Relaxed structures from a DFT study of C on O's site in Dy2O3 (Ia-3)

They can include metastable forms and reference structures, such as a clean host or a free molecule. Learned potentials proposed many of the starting structures, and made any amorphous part.

A periodic cell (CDy64O95, atomic moments summing to 1.4 μB), relaxed in r2SCAN:
160
Lattice="-10.5989 -10.5989 0 -10.5989 0 -10.5989 0 -10.5989 -10.5989" pbc="T T T"
O -12.091 -11.966 -20.164
O -14.856 -14.397 -19.827
O -17.269 -16.942 -19.703
Dy -12.924 -10.601 -18.566
Dy -13.592 -15.896 -18.549
Dy -15.904 -13.243 -18.211
Dy -10.583 -7.961 -18.2
O -17.265 -14.851 -17.391
O -14.537 -11.641 -17.395
O -9.199 -9.556 -17.399
O -16.874 -19.742 -17.308
O -14.857 -17.39 -17.269
O -11.683 -12.126 -17.293
O -19.673 -17.254 -16.974
O -14.402 -14.523 -16.953
O -12.099 -9.249 -16.968
Dy -10.627 -10.672 -15.962
Dy -7.828 -8.214 -15.984
Dy -13.244 -18.204 -15.899
Dy -15.876 -15.877 -15.888
Dy -10.596 -15.89 -15.896
Dy -18.544 -13.591 -15.896
Dy -13.268 -12.918 -15.894
Dy -15.899 -10.598 -15.893
Dy -10.574 -5.322 -15.879
O -14.387 -19.829 -14.851
O -17.347 -17.249 -14.856
O -12.096 -14.531 -14.853
O -9.09 -11.949 -14.86
O -14.399 -9.229 -14.849
C -9.637 -8.975 -14.587
O -11.633 -17.395 -14.528
O -16.942 -14.397 -14.519
O -14.861 -12.095 -14.523
O -11.656 -6.773 -14.485
O -14.509 -16.942 -14.4
O -19.815 -14.854 -14.397
O -9.221 -14.842 -14.401
O -11.984 -11.676 -14.42
O -6.647 -9.552 -14.422
Dy -15.882 -18.548 -13.589
Dy -10.595 -13.241 -13.59
Dy -13.573 -10.597 -13.252
Dy -18.205 -15.909 -13.245
Dy -12.896 -15.9 -13.246
Dy -8.267 -10.59 -13.246
Dy -2.982 -10.601 -13.247
Dy -12.916 -5.278 -13.248
Dy -10.593 -18.549 -12.908
Dy -15.895 -13.25 -12.902
Dy -5.3 -13.245 -12.908
Dy -10.662 -7.894 -12.809
O -11.964 -20.154 -12.095
O -9.222 -16.943 -12.098
O -14.519 -14.857 -12.094
O -17.268 -11.649 -12.093
O -6.678 -11.632 -12.104
O -9.227 -6.305 -12.051
O -11.636 -14.397 -11.97
O -20.146 -12.096 -11.968
O -9.547 -12.084 -11.975
O -12.002 -9.552 -12.041
O -14.86 -9.108 -11.968
O -4.246 -9.102 -11.971
O -6.341 -6.801 -11.969
O -11.646 -3.792 -11.967
O -9.109 -9.211 -11.658
O -12.088 -17.271 -11.643
O -17.39 -14.533 -11.64
O -6.798 -14.518 -11.644
O -14.391 -11.974 -11.646
O -3.81 -11.965 -11.64
O -12.123 -6.648 -11.61
Dy -7.945 -18.207 -10.6
Dy -15.887 -15.902 -10.597
Dy -10.593 -15.9 -10.6
Dy -5.301 -15.891 -10.6
Dy -13.243 -13.596 -10.594
Dy -18.542 -12.91 -10.598
Dy -7.954 -12.9 -10.601
Dy -21.188 -10.596 -10.597
Dy -15.894 -10.608 -10.603
Dy -10.6 -10.6 -10.598
Dy -5.302 -10.588 -10.602
Dy -13.264 -8.302 -10.578
Dy -2.642 -8.29 -10.601
Dy -7.949 -7.597 -10.595
Dy -10.597 -5.277 -10.579
Dy -13.253 -2.984 -10.598
O -9.104 -14.518 -9.56
O -12.09 -11.975 -9.55
O -17.389 -9.231 -9.561
O -6.798 -9.222 -9.555
O -14.407 -6.666 -9.553
O -3.795 -6.676 -9.548
O -9.099 -3.923 -9.543
O -9.552 -17.395 -9.231
O -14.841 -14.414 -9.221
O -16.932 -12.108 -9.229
O -6.345 -12.089 -9.233
O -11.637 -9.103 -9.217
O -1.041 -9.102 -9.229
O -9.553 -6.79 -9.217
O -11.963 -14.86 -9.098
O -9.226 -11.642 -9.101
O -14.519 -9.563 -9.103
O -3.933 -9.552 -9.111
O -6.666 -6.34 -9.099
O -11.976 -4.242 -9.096
O -9.221 -1.047 -9.1
Dy -10.595 -13.25 -8.286
Dy -15.884 -7.949 -8.307
Dy -5.296 -7.947 -8.287
Dy -10.598 -2.651 -8.297
Dy -8.286 -15.883 -7.961
Dy -18.188 -10.613 -7.951
Dy -12.896 -10.602 -7.942
Dy -7.608 -10.594 -7.949
Dy -8.286 -5.298 -7.941
Dy -2.974 -5.313 -7.938
Dy -10.595 -7.947 -7.603
Dy -5.286 -2.662 -7.605
O -14.509 -11.661 -6.797
O -9.223 -9.551 -6.792
O -1.353 -6.359 -6.775
O -11.968 -6.339 -6.795
O -6.663 -4.262 -6.789
O -9.553 -14.403 -6.665
O -11.633 -12.094 -6.668
O -6.342 -9.101 -6.67
O -4.237 -6.81 -6.662
O -9.548 -3.791 -6.668
O -6.799 -11.968 -6.347
O -12.089 -9.226 -6.339
O -9.099 -6.667 -6.337
O -3.791 -3.939 -6.34
O -6.779 -1.385 -6.344
Dy -13.233 -12.914 -5.3
Dy -15.878 -10.614 -5.299
Dy -10.592 -10.599 -5.296
Dy -7.946 -8.29 -5.296
Dy -2.626 -7.623 -5.282
Dy -5.288 -5.31 -5.297
Dy -7.936 -2.991 -5.298
O -9.096 -11.971 -4.252
O -6.792 -6.672 -4.253
O -1.48 -3.929 -4.256
O -9.548 -9.104 -3.925
O -6.334 -3.806 -3.927
O -4.238 -1.508 -3.924
O -11.962 -11.646 -3.8
O -6.67 -9.552 -3.801
O -3.923 -6.348 -3.798
Dy -10.59 -13.249 -2.99
Dy -5.296 -7.951 -2.987
Dy -8.285 -10.6 -2.648
Dy -7.603 -5.297 -2.65
O -3.934 -4.242 -1.497
O -6.34 -6.79 -1.371
O -9.097 -9.226 -1.047

A periodic cell (CDy64O95, charge +2, atomic moments summing to 1.3 μB), relaxed in r2SCAN:
160
Lattice="-10.5989 -10.5989 0 -10.5989 0 -10.5989 0 -10.5989 -10.5989" pbc="T T T"
Dy -15.907 -15.904 -21.19
O -12.086 -11.971 -20.169
O -14.854 -14.4 -19.834
O -17.258 -16.947 -19.723
Dy -12.944 -10.612 -18.604
Dy -13.588 -15.896 -18.54
Dy -15.898 -13.247 -18.215
Dy -10.596 -7.954 -18.231
O -17.264 -14.848 -17.402
O -14.536 -11.646 -17.402
O -9.217 -9.553 -17.371
O -16.927 -19.688 -17.288
O -14.857 -17.389 -17.274
O -11.665 -12.099 -17.288
O -19.66 -17.224 -17.031
O -12.15 -9.258 -17.036
O -14.401 -14.523 -16.949
Dy -10.672 -10.655 -16
Dy -7.881 -8.206 -16.01
Dy -13.256 -18.207 -15.895
Dy -15.886 -15.883 -15.899
Dy -10.604 -15.886 -15.893
Dy -18.523 -13.58 -15.899
Dy -13.274 -12.913 -15.899
Dy -5.315 -10.607 -15.9
C -10.337 -8.26 -14.965
O -14.448 -19.827 -14.854
O -17.391 -17.248 -14.873
O -12.095 -14.511 -14.852
O -14.403 -9.244 -14.868
O -9.108 -11.85 -14.845
O -11.223 -7.267 -14.736
O -11.647 -17.386 -14.534
O -16.946 -14.397 -14.523
O -14.854 -12.098 -14.524
O -14.534 -16.948 -14.396
O -19.83 -14.877 -14.424
O -9.221 -14.804 -14.399
O -11.972 -11.628 -14.423
O -6.814 -9.502 -14.438
Dy -15.918 -18.538 -13.598
Dy -10.612 -13.236 -13.586
Dy -12.911 -15.894 -13.255
Dy -2.996 -10.599 -13.257
Dy -18.205 -15.889 -13.247
Dy -8.215 -10.68 -13.168
Dy -13.591 -10.609 -13.247
Dy -12.974 -5.225 -13.176
Dy -10.6 -18.547 -12.923
Dy -15.899 -13.248 -12.903
Dy -5.297 -13.25 -12.909
Dy -10.604 -7.946 -12.595
O -11.978 -20.15 -12.118
O -9.222 -16.943 -12.117
O -14.527 -14.853 -12.092
O -6.663 -11.657 -12.099
O -17.27 -11.643 -12.093
O -11.646 -14.388 -11.976
O -20.152 -12.108 -11.978
O -9.536 -12.11 -11.952
O -11.981 -9.583 -12.03
O -14.849 -9.108 -11.972
O -4.275 -9.107 -11.986
O -6.35 -6.788 -11.973
O -9.222 -6.311 -12.032
O -11.66 -3.79 -11.955
O -12.096 -17.265 -11.658
O -9.084 -9.238 -11.687
O -12.119 -6.657 -11.675
O -17.399 -14.524 -11.643
O -6.786 -14.529 -11.645
O -14.397 -11.974 -11.643
O -3.811 -11.968 -11.646
Dy -7.947 -18.216 -10.625
Dy -15.892 -15.888 -10.603
Dy -10.6 -15.906 -10.619
Dy -13.255 -13.596 -10.602
Dy -18.542 -12.901 -10.603
Dy -7.944 -12.935 -10.572
Dy -10.612 -10.652 -10.552
Dy -15.904 -10.608 -10.604
Dy -5.288 -10.592 -10.59
Dy -13.286 -8.316 -10.562
Dy -2.653 -8.28 -10.625
Dy -7.914 -7.581 -10.566
Dy -13.252 -2.964 -10.574
Dy -10.587 -5.244 -10.549
O -9.113 -14.524 -9.568
O -17.39 -9.225 -9.56
O -6.806 -9.23 -9.562
O -14.393 -6.666 -9.56
O -3.807 -6.672 -9.556
O -12.098 -11.979 -9.54
O -9.1 -3.917 -9.539
O -9.549 -17.401 -9.253
O -1.05 -9.095 -9.255
O -14.853 -14.405 -9.22
O -16.941 -12.096 -9.223
O -6.345 -12.094 -9.232
O -11.632 -9.108 -9.221
O -9.565 -6.79 -9.222
O -11.967 -14.867 -9.103
O -9.226 -11.659 -9.088
O -14.522 -9.56 -9.098
O -3.942 -9.547 -9.125
O -6.678 -6.337 -9.099
O -11.972 -4.235 -9.087
O -9.229 -1.031 -9.107
Dy -10.611 -13.254 -8.295
Dy -5.311 -7.952 -8.305
Dy -15.889 -7.944 -8.304
Dy -10.588 -2.638 -8.294
Dy -8.255 -15.882 -8.006
Dy -18.205 -10.601 -7.967
Dy -2.988 -5.298 -7.964
Dy -12.912 -10.604 -7.924
Dy -7.61 -10.598 -7.94
Dy -8.288 -5.292 -7.924
Dy -10.599 -7.948 -7.591
Dy -5.299 -2.65 -7.605
O -14.531 -11.646 -6.769
O -9.226 -9.556 -6.788
O -1.373 -6.361 -6.761
O -11.973 -6.341 -6.788
O -6.67 -4.25 -6.768
O -9.54 -14.389 -6.686
O -11.653 -12.117 -6.663
O -6.342 -9.104 -6.675
O -4.27 -6.809 -6.685
O -9.547 -3.777 -6.662
O -6.801 -1.363 -6.351
O -6.798 -11.971 -6.348
O -12.099 -9.234 -6.331
O -9.1 -6.662 -6.332
O -3.797 -3.937 -6.35
Dy -10.529 -15.829 -5.403
Dy -2.726 -7.677 -5.407
Dy -13.253 -12.926 -5.296
Dy -10.595 -10.608 -5.294
Dy -5.311 -10.611 -5.299
Dy -7.943 -8.288 -5.296
Dy -5.29 -5.286 -5.298
Dy -7.949 -2.966 -5.295
O -9.104 -11.985 -4.253
O -6.756 -6.666 -4.254
O -1.493 -4.036 -4.25
O -9.552 -9.11 -3.935
O -6.334 -3.797 -3.929
O -4.269 -1.499 -3.929
O -11.978 -11.688 -3.8
O -6.665 -9.546 -3.797
O -3.798 -6.389 -3.836
Dy -10.588 -13.257 -2.988
Dy -5.284 -7.957 -2.996
Dy -8.288 -10.601 -2.655
Dy -7.605 -5.296 -2.657
O -3.928 -4.245 -1.505
O -6.327 -6.789 -1.387
O -9.103 -9.23 -1.06
Dy -10.599 -10.59 -0.021

A periodic cell (CDy64O95, charge +4), relaxed in r2SCAN:
160
Lattice="-10.5989 -10.5989 0 -10.5989 0 -10.5989 0 -10.5989 -10.5989" pbc="T T T"
O -12.119 -11.974 -20.124
O -14.868 -14.41 -19.838
O -17.275 -16.936 -19.71
Dy -13.601 -15.892 -18.554
Dy -12.954 -10.59 -18.577
Dy -15.945 -13.253 -18.245
Dy -10.612 -7.927 -18.204
O -17.277 -14.85 -17.396
O -14.556 -11.664 -17.411
O -16.888 -19.692 -17.309
O -14.884 -17.37 -17.277
O -9.179 -9.512 -17.254
O -11.678 -12.136 -17.216
O -19.699 -17.258 -16.955
O -14.408 -14.521 -16.961
O -12.058 -9.286 -16.917
Dy -18.342 -18.771 -16.072
Dy -10.545 -10.71 -16.112
Dy -13.357 -12.977 -15.972
Dy -13.28 -18.208 -15.905
Dy -15.903 -15.871 -15.89
Dy -10.623 -15.897 -15.921
Dy -18.57 -13.575 -15.904
O -14.473 -19.819 -14.85
O -17.383 -17.224 -14.864
O -14.451 -9.243 -14.874
O -12.08 -14.391 -14.812
O -9.144 -11.937 -14.834
O -11.549 -6.85 -14.557
O -11.677 -17.355 -14.54
O -16.954 -14.375 -14.526
O -14.84 -12.125 -14.535
O -6.876 -9.475 -14.459
O -14.545 -16.935 -14.394
O -19.843 -14.852 -14.414
O -9.221 -14.871 -14.395
O -11.838 -11.318 -14.108
Dy -15.92 -18.525 -13.578
C -11.273 -10.225 -13.637
Dy -10.511 -13.38 -13.527
Dy -18.205 -15.852 -13.257
Dy -3.006 -10.594 -13.252
Dy -12.922 -5.287 -13.271
Dy -12.926 -15.892 -13.24
Dy -8.222 -10.705 -13.182
Dy -13.939 -10.629 -13.233
Dy -10.621 -18.539 -12.921
Dy -15.95 -13.285 -12.872
Dy -5.28 -13.278 -12.926
Dy -10.559 -7.745 -12.86
O -11.826 -9.808 -12.524
O -11.996 -20.143 -12.093
O -9.242 -16.937 -12.092
O -14.538 -14.846 -12.084
O -6.667 -11.673 -12.108
O -17.283 -11.624 -12.087
O -9.221 -6.277 -12.088
O -11.636 -14.414 -11.956
O -20.18 -12.096 -11.958
O -14.826 -9.092 -11.961
O -4.289 -9.101 -11.974
O -6.366 -6.768 -11.98
O -11.664 -3.84 -11.971
O -9.539 -12.112 -11.942
O -9.137 -9.2 -11.8
O -12.123 -17.264 -11.653
O -6.793 -14.538 -11.654
O -3.811 -11.979 -11.656
O -12.061 -6.779 -11.684
O -17.416 -14.506 -11.633
O -14.476 -11.981 -11.604
Dy -7.974 -18.211 -10.608
Dy -10.622 -15.929 -10.581
Dy -5.324 -15.887 -10.612
Dy -13.26 -13.597 -10.591
Dy -7.927 -12.965 -10.571
Dy -18.582 -12.895 -10.599
Dy -5.29 -10.602 -10.595
Dy -0.03 -10.584 -10.604
Dy -2.67 -8.28 -10.607
Dy -7.932 -7.595 -10.602
Dy -10.598 -5.263 -10.562
Dy -5.308 -5.296 -10.586
Dy -13.263 -2.989 -10.604
Dy -10.5 -10.653 -10.495
Dy -15.963 -10.607 -10.547
Dy -13.337 -8.237 -10.523
O -9.119 -14.533 -9.556
O -12.072 -11.948 -9.602
O -6.83 -9.235 -9.588
O -14.392 -6.664 -9.566
O -3.828 -6.669 -9.554
O -17.421 -9.224 -9.533
O -9.13 -3.915 -9.544
O -11.652 -9.096 -9.346
O -9.56 -17.406 -9.216
O -14.864 -14.396 -9.224
O -16.978 -12.083 -9.21
O -6.365 -12.098 -9.24
O -1.071 -9.097 -9.206
O -9.563 -6.8 -9.247
O -11.993 -14.848 -9.095
O -9.229 -11.653 -9.098
O -3.952 -9.556 -9.103
O -14.543 -9.53 -9.11
O -6.694 -6.349 -9.11
O -11.984 -4.26 -9.104
O -9.261 -1.019 -9.053
Dy -10.624 -13.273 -8.283
Dy -15.907 -7.92 -8.31
Dy -5.315 -7.942 -8.295
Dy -10.614 -2.667 -8.3
Dy -8.292 -15.882 -7.966
Dy -18.209 -10.62 -7.956
Dy -12.93 -10.606 -7.958
Dy -7.62 -10.583 -7.95
Dy -8.3 -5.303 -7.945
Dy -3.006 -5.308 -7.95
Dy -10.62 -7.938 -7.625
Dy -5.309 -2.665 -7.609
O -14.554 -11.63 -6.802
O -9.256 -9.544 -6.824
O -1.383 -6.373 -6.799
O -11.996 -6.332 -6.799
O -6.686 -4.258 -6.79
O -9.562 -14.396 -6.683
O -11.679 -12.095 -6.696
O -6.372 -9.104 -6.686
O -4.251 -6.823 -6.671
O -9.565 -3.784 -6.664
O -6.819 -11.966 -6.367
O -12.129 -9.22 -6.391
O -9.144 -6.663 -6.351
O -3.82 -3.93 -6.352
O -6.824 -1.367 -6.335
Dy -5.358 -10.588 -5.357
Dy -10.603 -15.867 -5.33
Dy -13.262 -12.91 -5.307
Dy -10.623 -10.599 -5.311
Dy -7.985 -8.288 -5.304
Dy -2.65 -7.636 -5.312
Dy -5.297 -5.308 -5.314
Dy -7.935 -3.007 -5.311
Dy -5.301 -0.03 -5.301
O -9.132 -11.967 -4.257
O -6.796 -6.681 -4.263
O -1.522 -3.947 -4.26
O -9.582 -9.1 -3.941
O -6.349 -3.819 -3.933
O -4.281 -1.492 -3.939
O -11.995 -11.648 -3.816
O -6.683 -9.562 -3.813
O -3.899 -6.37 -3.825
Dy -10.618 -13.244 -2.99
Dy -5.335 -7.919 -3.021
Dy -8.318 -10.592 -2.654
Dy -7.604 -5.325 -2.649
O -3.924 -4.281 -1.511
O -6.345 -6.81 -1.376
O -9.132 -9.222 -1.048

A periodic cell (CDy64O95, charge -1, atomic moments summing to 0.7 μB), relaxed in r2SCAN:
160
Lattice="-10.5989 -10.5989 0 -10.5989 0 -10.5989 0 -10.5989 -10.5989" pbc="T T T"
O -12.086 -11.962 -20.167
O -14.86 -14.393 -19.822
O -17.275 -16.94 -19.701
Dy -13.594 -15.89 -18.546
Dy -12.904 -10.599 -18.549
Dy -15.9 -13.238 -18.206
Dy -10.586 -7.953 -18.208
O -9.209 -9.546 -17.472
O -17.265 -14.846 -17.395
O -14.534 -11.632 -17.395
O -16.879 -19.754 -17.303
O -14.851 -17.392 -17.268
O -11.673 -12.124 -17.296
O -19.685 -17.253 -16.977
O -14.4 -14.517 -16.952
O -12.097 -9.23 -16.964
Dy -13.242 -18.203 -15.899
Dy -15.882 -15.886 -15.894
Dy -10.596 -15.893 -15.898
Dy -18.544 -13.597 -15.895
Dy -13.244 -12.904 -15.902
Dy -15.892 -10.598 -15.892
Dy -10.563 -10.606 -15.913
Dy -7.886 -8.248 -15.946
Dy -10.572 -5.341 -15.86
O -14.37 -19.829 -14.853
O -17.335 -17.252 -14.857
O -12.095 -14.534 -14.859
O -9.102 -12.011 -14.857
O -14.4 -9.228 -14.842
C -9.568 -8.994 -14.55
O -11.63 -17.399 -14.527
O -16.937 -14.4 -14.522
O -14.86 -12.095 -14.525
O -11.693 -6.747 -14.475
O -14.502 -16.939 -14.405
O -19.811 -14.854 -14.391
O -9.223 -14.869 -14.4
O -11.983 -11.675 -14.411
O -6.605 -9.563 -14.406
Dy -15.882 -18.551 -13.596
Dy -10.592 -13.238 -13.595
Dy -8.31 -10.532 -13.298
Dy -18.204 -15.928 -13.249
Dy -12.893 -15.897 -13.249
Dy -13.566 -10.597 -13.248
Dy -2.984 -10.602 -13.246
Dy -12.922 -5.277 -13.233
Dy -10.591 -18.549 -12.904
Dy -15.89 -13.255 -12.904
Dy -5.313 -13.231 -12.906
Dy -10.62 -7.907 -12.827
O -11.96 -20.156 -12.096
O -9.219 -16.946 -12.095
O -14.517 -14.862 -12.092
O -17.262 -11.65 -12.096
O -6.682 -11.626 -12.102
O -11.639 -14.402 -11.969
O -20.141 -12.094 -11.97
O -9.569 -12.08 -11.974
O -12.01 -9.55 -12.034
O -14.864 -9.103 -11.964
O -4.237 -9.099 -11.971
O -6.333 -6.808 -11.965
O -9.221 -6.286 -12.028
O -11.647 -3.776 -11.959
O -12.087 -17.272 -11.644
O -17.385 -14.538 -11.645
O -6.806 -14.516 -11.64
O -14.388 -11.976 -11.646
O -3.811 -11.961 -11.637
O -9.118 -9.208 -11.593
O -12.154 -6.612 -11.586
Dy -7.946 -18.206 -10.591
Dy -10.59 -15.893 -10.601
Dy -5.303 -15.887 -10.594
Dy -13.241 -13.594 -10.593
Dy -18.538 -12.919 -10.6
Dy -7.96 -12.88 -10.615
Dy -21.184 -10.597 -10.592
Dy -15.884 -10.608 -10.601
Dy -10.603 -10.594 -10.601
Dy -5.311 -10.584 -10.61
Dy -13.261 -8.286 -10.582
Dy -2.64 -8.294 -10.596
Dy -7.953 -7.593 -10.588
Dy -10.61 -5.279 -10.575
Dy -5.292 -5.305 -10.595
Dy -13.256 -2.978 -10.592
O -9.102 -14.514 -9.56
O -17.383 -9.232 -9.569
O -12.096 -11.978 -9.539
O -6.79 -9.216 -9.542
O -14.42 -6.661 -9.539
O -3.79 -6.675 -9.547
O -9.097 -3.925 -9.542
O -9.555 -17.386 -9.236
O -14.839 -14.415 -9.223
O -16.927 -12.112 -9.234
O -6.345 -12.085 -9.231
O -11.648 -9.097 -9.207
O -1.038 -9.1 -9.233
O -9.556 -6.785 -9.206
O -11.963 -14.863 -9.098
O -9.227 -11.642 -9.093
O -14.523 -9.556 -9.097
O -3.925 -9.555 -9.107
O -6.659 -6.342 -9.091
O -11.979 -4.231 -9.085
O -9.211 -1.055 -9.113
Dy -10.594 -13.252 -8.285
Dy -5.286 -7.951 -8.283
Dy -15.897 -7.948 -8.294
Dy -10.596 -2.641 -8.287
Dy -8.289 -15.886 -7.953
Dy -18.184 -10.606 -7.955
Dy -12.902 -10.603 -7.944
Dy -7.604 -10.595 -7.949
Dy -8.284 -5.297 -7.943
Dy -2.977 -5.311 -7.934
Dy -10.595 -7.948 -7.601
Dy -5.286 -2.663 -7.606
O -14.508 -11.666 -6.797
O -9.22 -9.552 -6.79
O -11.968 -6.342 -6.799
O -1.36 -6.346 -6.768
O -6.658 -4.266 -6.792
O -9.555 -14.404 -6.66
O -11.629 -12.091 -6.665
O -6.34 -9.099 -6.665
O -4.236 -6.808 -6.658
O -9.546 -3.804 -6.67
O -6.798 -11.967 -6.341
O -12.086 -9.228 -6.336
O -9.096 -6.67 -6.335
O -3.792 -3.938 -6.336
O -6.78 -1.39 -6.345
Dy -13.23 -12.916 -5.297
Dy -15.881 -10.607 -5.298
Dy -10.591 -10.6 -5.294
Dy -7.943 -8.29 -5.295
Dy -2.621 -7.617 -5.272
Dy -5.288 -5.311 -5.294
Dy -7.941 -2.998 -5.295
O -9.093 -11.971 -4.252
O -6.795 -6.674 -4.249
O -1.477 -3.921 -4.248
O -9.546 -9.104 -3.923
O -6.335 -3.809 -3.925
O -4.232 -1.51 -3.924
O -11.958 -11.642 -3.798
O -6.668 -9.552 -3.798
O -3.937 -6.34 -3.788
Dy -10.589 -13.253 -2.988
Dy -5.293 -7.948 -2.983
Dy -8.283 -10.603 -2.646
Dy -7.601 -5.296 -2.647
O -3.947 -4.229 -1.487
O -6.343 -6.79 -1.366
O -9.092 -9.226 -1.046

A periodic cell (CDy64O95, charge +1, atomic moments summing to 0.6 μB), relaxed in r2SCAN:
160
Lattice="-10.5989 -10.5989 0 -10.5989 0 -10.5989 0 -10.5989 -10.5989" pbc="T T T"
O -12.064 -11.996 -20.207
O -14.85 -14.405 -19.847
O -17.255 -16.941 -19.736
Dy -12.974 -10.648 -18.651
Dy -13.59 -15.896 -18.543
Dy -15.903 -13.256 -18.225
Dy -10.617 -7.963 -18.19
O -17.264 -14.847 -17.405
O -14.551 -11.663 -17.415
O -9.242 -9.57 -17.354
O -16.973 -19.663 -17.262
O -14.857 -17.391 -17.27
O -11.667 -12.072 -17.28
O -19.613 -17.208 -17.058
O -12.286 -9.286 -17.15
O -14.405 -14.527 -16.952
Dy -10.755 -10.518 -15.96
Dy -7.968 -8.209 -15.957
Dy -13.257 -18.203 -15.895
Dy -15.898 -15.889 -15.902
Dy -10.604 -15.881 -15.894
Dy -18.526 -13.584 -15.904
Dy -13.271 -12.903 -15.908
Dy -5.325 -10.59 -15.899
C -10.568 -8.131 -15.07
O -14.444 -19.823 -14.858
O -17.403 -17.252 -14.864
O -12.1 -14.508 -14.859
O -9.143 -11.829 -14.855
O -14.392 -9.24 -14.855
O -11.412 -7.053 -14.564
O -11.648 -17.381 -14.534
O -16.942 -14.397 -14.523
O -14.861 -12.094 -14.524
O -14.537 -16.943 -14.399
O -19.816 -14.871 -14.418
O -9.228 -14.796 -14.398
O -12.001 -11.623 -14.414
O -6.797 -9.508 -14.424
Dy -15.922 -18.537 -13.602
Dy -10.623 -13.216 -13.599
Dy -12.913 -15.886 -13.256
Dy -2.999 -10.6 -13.26
Dy -18.203 -15.889 -13.239
Dy -8.226 -10.679 -13.182
Dy -13.6 -10.6 -13.234
Dy -12.92 -5.285 -13.216
Dy -10.6 -18.545 -12.926
Dy -5.285 -13.266 -12.915
Dy -15.901 -13.243 -12.901
Dy -10.589 -7.942 -12.652
O -11.978 -20.148 -12.128
O -9.228 -16.938 -12.116
O -14.529 -14.85 -12.09
O -6.665 -11.672 -12.112
O -17.27 -11.638 -12.089
O -11.651 -14.383 -11.98
O -20.144 -12.107 -11.985
O -9.542 -12.112 -11.954
O -11.979 -9.582 -12.029
O -14.856 -9.097 -11.961
O -4.274 -9.111 -11.997
O -6.341 -6.79 -11.966
O -9.208 -6.309 -12.024
O -11.639 -3.81 -11.97
O -12.101 -17.263 -11.665
O -9.07 -9.245 -11.686
O -17.394 -14.52 -11.635
O -6.777 -14.535 -11.646
O -14.408 -11.97 -11.631
O -3.807 -11.976 -11.649
O -12.117 -6.656 -11.631
Dy -7.956 -18.211 -10.619
Dy -15.89 -15.888 -10.595
Dy -10.609 -15.908 -10.614
Dy -13.256 -13.592 -10.598
Dy -18.546 -12.898 -10.596
Dy -7.946 -12.937 -10.584
Dy -15.911 -10.599 -10.591
Dy -10.606 -10.639 -10.559
Dy -5.301 -10.593 -10.608
Dy -13.273 -8.31 -10.562
Dy -2.649 -8.282 -10.627
Dy -7.917 -7.587 -10.566
Dy -15.888 -5.319 -10.612
Dy -10.587 -5.26 -10.55
Dy -13.239 -2.991 -10.602
O -9.123 -14.52 -9.581
O -6.803 -9.231 -9.559
O -3.799 -6.67 -9.553
O -12.097 -11.974 -9.543
O -17.403 -9.221 -9.548
O -14.399 -6.673 -9.547
O -9.098 -3.914 -9.53
O -1.045 -9.1 -9.275
O -9.562 -17.404 -9.248
O -14.855 -14.401 -9.215
O -16.947 -12.089 -9.215
O -6.348 -12.096 -9.241
O -3.956 -9.55 -9.153
O -11.633 -9.109 -9.211
O -9.554 -6.794 -9.211
O -11.973 -14.861 -9.104
O -9.223 -11.66 -9.09
O -14.531 -9.554 -9.085
O -6.67 -6.341 -9.09
O -11.97 -4.237 -9.084
O -9.229 -1.026 -9.108
Dy -10.61 -13.256 -8.291
Dy -5.293 -7.951 -8.294
Dy -15.907 -7.942 -8.289
Dy -10.592 -2.626 -8.282
Dy -8.255 -15.878 -8.017
Dy -18.222 -10.591 -7.947
Dy -12.913 -10.601 -7.926
Dy -7.606 -10.6 -7.944
Dy -8.286 -5.289 -7.922
Dy -2.987 -5.3 -7.949
Dy -10.598 -7.947 -7.589
Dy -5.304 -2.645 -7.597
O -14.535 -11.638 -6.77
O -9.225 -9.557 -6.791
O -11.973 -6.339 -6.788
O -1.359 -6.341 -6.769
O -6.677 -4.24 -6.767
O -9.543 -14.392 -6.682
O -11.656 -12.11 -6.666
O -6.341 -9.103 -6.677
O -4.243 -6.811 -6.671
O -9.549 -3.781 -6.659
O -6.795 -11.971 -6.352
O -12.099 -9.231 -6.328
O -9.102 -6.662 -6.327
O -3.803 -3.931 -6.346
O -6.802 -1.355 -6.345
Dy -10.514 -15.879 -5.375
Dy -2.642 -7.681 -5.37
Dy -13.251 -12.925 -5.294
Dy -10.596 -10.609 -5.296
Dy -5.297 -10.603 -5.308
Dy -7.942 -8.29 -5.299
Dy -5.285 -5.298 -5.297
Dy -7.965 -2.948 -5.292
O -9.102 -11.982 -4.26
O -6.771 -6.667 -4.257
O -1.476 -4.011 -4.265
O -9.553 -9.108 -3.938
O -6.345 -3.794 -3.932
O -4.271 -1.493 -3.932
O -11.977 -11.68 -3.802
O -6.663 -9.551 -3.808
O -3.841 -6.379 -3.826
Dy -10.586 -13.263 -2.996
Dy -5.283 -7.953 -3.002
Dy -8.285 -10.602 -2.659
Dy -7.609 -5.293 -2.66
O -3.901 -4.271 -1.531
O -6.339 -6.793 -1.393
O -9.098 -9.226 -1.069
Dy -10.596 -10.588 -0.025
